Relaxed structures: Nb2Ru3Ni3Al4

One point defect at a time was put into Nb2Ru3Ni3Al4: Al vacancy (next to 5 Al, 1 Nb, 4 Ni and 4 Ru); Ru-on-Ni antisite (site 2 of 3). The perfect cell has 36 atoms. Its lattice was held, and the atoms relaxed.

Nb2Ru3Ni3Al4 (P1), relaxed in r2SCAN:
36
Lattice="6.7072 -3.0357 -0.04 -3.9764 0 -7.9711 6.7072 6.0714 -0.04" pbc="T T T"
Nb -3.916 0 -7.891
Nb 2.791 0 -7.931
Nb 2.791 3.036 -7.931
Ru -1.905 1.517 -7.272
Ru 4.802 1.517 -7.312
Ru 4.802 4.553 -7.312
Al 0.119 0 -6.599
Al 0.119 3.036 -6.599
Al 6.826 3.036 -6.639
Ni 2.086 -1.518 -5.96
Ni 2.086 1.518 -5.96
Ni 2.086 4.553 -5.96
Al 4.041 0 -5.301
Al 4.041 3.035 -5.301
Al 10.748 3.035 -5.341
Ni 6.116 1.518 -4.753
Ni 6.116 4.553 -4.753
Ni -0.592 1.518 -4.713
Al 1.368 0 -4.072
Al 1.368 3.036 -4.072
Al 8.075 3.036 -4.112
Ni 9.945 1.518 -3.356
Ni 3.238 -1.517 -3.316
Ni 3.238 1.518 -3.316
Nb 5.302 0 -2.785
Nb 5.302 3.036 -2.785
Nb 12.009 3.036 -2.825
Ru 0.655 1.518 -2.084
Ru 7.363 1.518 -2.124
Ru 7.363 4.554 -2.124
Al 2.667 0 -1.377
Al 9.374 0 -1.417
Al 9.374 3.036 -1.417
Ru 4.687 -1.518 -0.703
Ru 4.687 1.518 -0.703
Ru 11.394 1.518 -0.743

Nb2Ru3Ni3Al4 (started in P1), relaxed in PBEsol (doubtful: it relaxed to a cell whose proportions differ from the given one's by over 8%):
{"group": "Pm", "cell": {"a": 6.691, "b": 3.015, "c": 8.451, "beta": 109.25}, "sites": [["Al", "1a", 0.3283, 0, 0.8296], ["Al", "1a", 0.3345, 0, 0.3402], ["Al", "1a", 0.6833, 0, 0.1744], ["Al", "1a", 0.9952, 0, 0.4919], ["Nb", "1a", 0.0134, 0, 0.0094], ["Nb", "1a", 0.6497, 0, 0.656], ["Ni", "1b", 0.0097, 0.5, 0.2573], ["Ni", "1b", 0.3126, 0.5, 0.5869], ["Ni", "1b", 0.6713, 0.5, 0.4089], ["Ru", "1b", 0.346, 0.5, 0.0889], ["Ru", "1b", 0.6644, 0.5, 0.9164], ["Ru", "1b", 0.9916, 0.5, 0.7402]]}

Nb2Ru3Ni3Al4 (P1), relaxed in r2SCAN+rVV10:
36
Lattice="6.6913 -3.0288 -0.0391 -3.968 0 -7.9529 6.6913 6.0575 -0.0391" pbc="T T T"
Nb -3.909 0 -7.874
Nb 2.782 0 -7.913
Nb 2.782 3.029 -7.913
Ru -1.9 1.514 -7.255
Ru 4.791 1.514 -7.294
Ru 4.791 4.543 -7.294
Al 0.118 0 -6.582
Al 0.118 3.029 -6.582
Al 6.809 3.029 -6.621
Ni 2.08 -1.515 -5.945
Ni 2.08 1.514 -5.945
Ni 2.08 4.543 -5.945
Al 4.03 0 -5.287
Al 4.03 3.028 -5.287
Al 10.721 3.028 -5.326
Ni -0.59 1.514 -4.703
Ni 6.101 1.514 -4.742
Ni 6.101 4.543 -4.742
Al 1.365 0 -4.064
Al 1.365 3.029 -4.064
Al 8.056 3.029 -4.103
Ni 3.229 -1.514 -3.309
Ni 3.229 1.515 -3.309
Ni 9.921 1.515 -3.348
Nb 5.288 0 -2.779
Nb 5.288 3.029 -2.779
Nb 11.98 3.029 -2.818
Ru 0.655 1.515 -2.079
Ru 7.346 1.515 -2.118
Ru 7.346 4.544 -2.118
Al 2.66 0 -1.374
Al 9.352 0 -1.413
Al 9.352 3.029 -1.413
Ru 4.675 -1.514 -0.699
Ru 4.675 1.514 -0.699
Ru 11.366 1.514 -0.739
